Relaxed structures: LuPdAl

Films of LuPdAl with (10-10) faces were cut to different thicknesses. Each has the bulk's composition, and bare surfaces. The in-plane lattice was held at the bulk's, and all atoms relaxed.

LuPdAl (P-62m), relaxed in r2SCAN:
{"group": "P-62m", "cell": {"a": 7.224, "c": 3.762}, "sites": [["Al", "3g", 0, 0.247, 0.5], ["Lu", "3f", 0, 0.5873, 0], ["Pd", "1a", 0, 0, 0], ["Pd", "2d", "1/3", "2/3", 0.5]]}

LuPdAl (P-62m), relaxed in PBEsol:
{"group": "P-62m", "cell": {"a": 7.174, "c": 3.744}, "sites": [["Al", "3g", 0, 0.2492, 0.5], ["Lu", "3f", 0, 0.5879, 0], ["Pd", "1a", 0, 0, 0], ["Pd", "2d", "1/3", "2/3", 0.5]]}

LuPdAl (P-62m), relaxed in r2SCAN+rVV10:
{"group": "P-62m", "cell": {"a": 7.2, "c": 3.748}, "sites": [["Al", "3g", 0, 0.2474, 0.5], ["Lu", "3f", 0, 0.5873, 0], ["Pd", "1a", 0, 0, 0], ["Pd", "2d", "1/3", "2/3", 0.5]]}

The (10-10) surface of LuPdAl (P-62m), 6.2 Å film, relaxed in r2SCAN:
9
Lattice="7.2244 0 0 0 3.7621 0 0 0 18.12" pbc="T T F"
Lu 2.09 0 6.661
Pd 0.023 1.881 7.107
Al 4.583 1.881 7.532
Pd 3.526 0 9.06
Lu 6.584 0 9.06
Al 1.784 1.881 9.06
Al 4.583 1.881 10.588
Pd 0.023 1.881 11.013
Lu 2.09 0 11.459

The (10-10) surface of LuPdAl (P-62m), 6.2 Å film, relaxed in PBEsol:
9
Lattice="7.1736 0 0 0 3.7447 0 0 0 18.12" pbc="T T F"
Lu 2.055 0 6.667
Pd 0.02 1.872 7.113
Al 4.571 1.872 7.537
Pd 3.495 0 9.06
Lu 6.557 0 9.06
Al 1.763 1.872 9.06
Al 4.571 1.872 10.583
Pd 0.02 1.872 11.007
Lu 2.055 0 11.453

The (10-10) surface of LuPdAl (P-62m), 6.2 Å film, relaxed in r2SCAN+rVV10:
9
Lattice="7.2006 0 0 0 3.7477 0 0 0 18.12" pbc="T T F"
Lu 2.081 0 6.659
Pd 0.02 1.874 7.11
Al 4.568 1.874 7.526
Pd 3.518 0 9.06
Lu 6.565 0 9.06
Al 1.78 1.874 9.06
Al 4.568 1.874 10.594
Pd 0.02 1.874 11.01
Lu 2.081 0 11.461

The (10-10) surface of LuPdAl (P-62m), 12.4 Å film, relaxed in r2SCAN:
18
Lattice="7.2244 0 0 0 3.7621 0 0 0 24.3326" pbc="T T F"
Lu 2.167 0 6.641
Pd 0.056 1.881 7.091
Al 4.581 1.881 7.435
Lu 6.573 0 9.037
Pd 3.576 0 9.06
Al 1.806 1.881 9.092
Al 4.474 1.881 10.58
Pd 7.189 1.881 11.105
Lu 2.087 0 11.628
Lu 5.699 0 12.704
Pd 3.577 1.881 13.227
Al 0.862 1.881 13.753
Al 5.419 1.881 15.24
Lu 2.961 0 15.296
Pd 7.188 0 15.273
Al 0.969 1.881 16.898
Pd 3.668 1.881 17.242
Lu 5.779 0 17.691

The (10-10) surface of LuPdAl (P-62m), 12.4 Å film, relaxed in PBEsol:
18
Lattice="7.1736 0 0 0 3.7447 0 0 0 24.3326" pbc="T T F"
Lu 2.117 0 6.673
Pd 0.047 1.872 7.123
Al 4.562 1.872 7.452
Pd 3.552 0 9.071
Lu 6.536 0 9.06
Al 1.787 1.872 9.113
Al 4.455 1.872 10.599
Pd 7.143 1.872 11.119
Lu 2.082 0 11.624
Lu 5.668 0 12.709
Pd 3.556 1.872 13.213
Al 0.868 1.872 13.734
Al 5.374 1.872 15.22
Lu 2.95 0 15.272
Pd 7.139 0 15.261
Al 0.975 1.872 16.88
Pd 3.633 1.872 17.21
Lu 5.704 0 17.66

The (10-10) surface of LuPdAl (P-62m), 12.4 Å film, relaxed in r2SCAN+rVV10:
18
Lattice="7.2006 0 0 0 3.7477 0 0 0 24.3326" pbc="T T F"
Lu 2.154 0 6.649
Pd 0.052 1.874 7.103
Al 4.567 1.874 7.435
Lu 6.553 0 9.047
Pd 3.567 0 9.067
Al 1.802 1.874 9.1
Al 4.46 1.874 10.587
Pd 7.166 1.874 11.11
Lu 2.081 0 11.63
Lu 5.682 0 12.703
Pd 3.566 1.874 13.223
Al 0.86 1.874 13.745
Al 5.402 1.874 15.233
Lu 2.953 0 15.285
Pd 7.167 0 15.265
Al 0.966 1.874 16.898
Pd 3.652 1.874 17.23
Lu 5.755 0 17.683

The (10-10) surface of LuPdAl (P-62m), 18.6 Å film, relaxed in r2SCAN:
27
Lattice="7.2244 0 0 0 3.7621 0 0 0 30.5451" pbc="T T F"
Lu 2.187 0 6.624
Pd 0.069 1.881 7.064
Al 4.586 1.881 7.417
Lu 6.581 0 9.015
Pd 3.581 0 9.057
Al 1.811 1.881 9.076
Al 4.502 1.881 10.563
Pd 7.201 1.881 11.091
Lu 2.087 0 11.623
Lu 5.72 0 12.701
Pd 3.587 1.881 13.207
Al 0.862 1.881 13.725
Lu 2.957 0 15.273
Pd 7.209 0 15.273
Al 5.433 1.881 15.273
Al 0.862 1.881 16.821
Pd 3.587 1.881 17.338
Lu 5.72 0 17.844
Lu 2.087 0 18.922
Pd 7.201 1.881 19.455
Al 4.502 1.881 19.982
Pd 3.581 0 21.488
Lu 6.581 0 21.53
Al 1.811 1.881 21.469
Al 4.586 1.881 23.128
Pd 0.069 1.881 23.481
Lu 2.187 0 23.921

The (10-10) surface of LuPdAl (P-62m), 18.6 Å film, relaxed in PBEsol:
27
Lattice="7.1736 0 0 0 3.7447 0 0 0 30.5451" pbc="T T F"
Lu 2.133 0 6.681
Pd 0.056 1.872 7.12
Al 4.565 1.872 7.459
Pd 3.554 0 9.091
Lu 6.54 0 9.059
Al 1.788 1.872 9.121
Al 4.478 1.872 10.607
Pd 7.152 1.872 11.127
Lu 2.081 0 11.643
Lu 5.687 0 12.726
Pd 3.568 1.872 13.218
Al 0.871 1.872 13.726
Lu 2.94 0 15.273
Pd 7.164 0 15.273
Al 5.383 1.872 15.273
Al 0.871 1.872 16.819
Pd 3.568 1.872 17.327
Lu 5.687 0 17.82
Lu 2.081 0 18.902
Pd 7.152 1.872 19.418
Al 4.478 1.872 19.938
Al 1.788 1.872 21.424
Pd 3.554 0 21.454
Lu 6.54 0 21.486
Al 4.565 1.872 23.086
Pd 0.056 1.872 23.426
Lu 2.133 0 23.864

The (10-10) surface of LuPdAl (P-62m), 18.6 Å film, relaxed in r2SCAN+rVV10:
27
Lattice="7.2006 0 0 0 3.7477 0 0 0 30.5451" pbc="T T F"
Lu 2.174 0 6.642
Pd 0.065 1.874 7.086
Al 4.573 1.874 7.43
Lu 6.56 0 9.036
Pd 3.57 0 9.074
Al 1.804 1.874 9.094
Al 4.487 1.874 10.58
Pd 7.177 1.874 11.106
Lu 2.082 0 11.633
Lu 5.701 0 12.708
Pd 3.576 1.874 13.214
Al 0.861 1.874 13.727
Lu 2.948 0 15.273
Pd 7.186 0 15.273
Al 5.413 1.874 15.273
Al 0.861 1.874 16.818
Pd 3.576 1.874 17.332
Lu 5.701 0 17.837
Lu 2.082 0 18.912
Pd 7.177 1.874 19.44
Al 4.487 1.874 19.965
Pd 3.57 0 21.471
Lu 6.56 0 21.51
Al 1.804 1.874 21.452
Al 4.573 1.874 23.115
Pd 0.065 1.874 23.459
Lu 2.174 0 23.903
